Crystal record: AuScBrI3 (P1)

This crystal was modelled from AuGaBrI3 (P1) by replacing Ga by Sc.

How was it computed?
We optimised the atoms and lattice with plane-wave rVV10 in Quantum ESPRESSO. For comparison we relaxed it with the machine-learned potential PET-OMat-S+D3(BJ), r2SCAN+D3(BJ) (VASP) and vdW-DF2 (VASP).

Computing times, on virtual CPUs of a shared Intel Xeon server
Method | k-points | One run
rVV10 (Quantum ESPRESSO) | 5×4×4 | 4.2 min on 8 CPUs
vdW-DF2 (VASP) | 5×4×4 | not given
r2SCAN+D3(BJ) (VASP) | 5×4×4 | not given
PET-OMat-S+D3(BJ) | n/a | under 1 s on 1 CPU
One run is the wall time to compute the 6-atom cell from scratch, at fixed geometry with those k-points, plus any analysis of its bands, orbitals and charges, which differs between methods.

An atom moved by 0.9 Å as the cell relaxed, so its bonds may not be those that it was built with. Spin-orbit coupling is left out of the properties listed below, though the crystal holds I. vdW-DF2 is the second nonlocal van der Waals functional, made for molecules. The geometry comes from the rVV10 functional, which tends to make lattice constants too large, by up to about 3%.

Where are the atoms?
Triclinic, P1 (No. 1), with a = 5.965 Å, b = 6.433 Å, c = 7.300 Å, α = 113.7°, β = 112.4°, γ = 93.8°
Sc (0.645, 0.145, 0.404)
Br (0.543, 0.488, 0.640)
I (0.297, 0.701, 0.107), (0.753, 0.313, 0.138), (0.026, 0.011, 0.640)
Au (0.024, 0.006, 0.129)

Sc has 1 Br at 2.48 and 3 I at 2.71 to 2.83 Å.

What does the calculation predict?
Property | Method and value
Band gap (eV) | r2SCAN+D3(BJ) gives 2.36
Volume per atom (Å³) | rVV10 gives 38.18, PET-OMat-S+D3(BJ) gives 37.48, r2SCAN+D3(BJ) gives 39.03, vdW-DF2 gives 44.11
Bulk modulus (GPa) | PET-OMat-S+D3(BJ) gives 9
Harmonic-mean electron mass (m_e) | r2SCAN+D3(BJ) gives 0.459

LDA in our DFT code has no result, as its relaxation didn't settle in 14 steps.

What is known of its stability?
At 0 K, PET-OMat-S+D3(BJ) finds a vibration that is very soft or unstable.